Relaxed structures: SrTiO3

In SrTiO3, a fraction x of the Sr atoms was replaced by Ca. Every composition used one cell of 10 atoms with 2 of these sites, and the atoms and the lattice relaxed.

SrCaTi2O6 (I-42m), relaxed in PBE:
{"group": "I-42m", "cell": {"a": 5.474, "c": 7.882}, "sites": [["Ca", "2b", 0, 0, 0.5], ["O", "4c", 0, 0.5, 0], ["O", "8i", 0.2038, 0.2038, 0.7404], ["Sr", "2a", 0, 0, 0], ["Ti", "4d", 0, 0.5, 0.25]]}
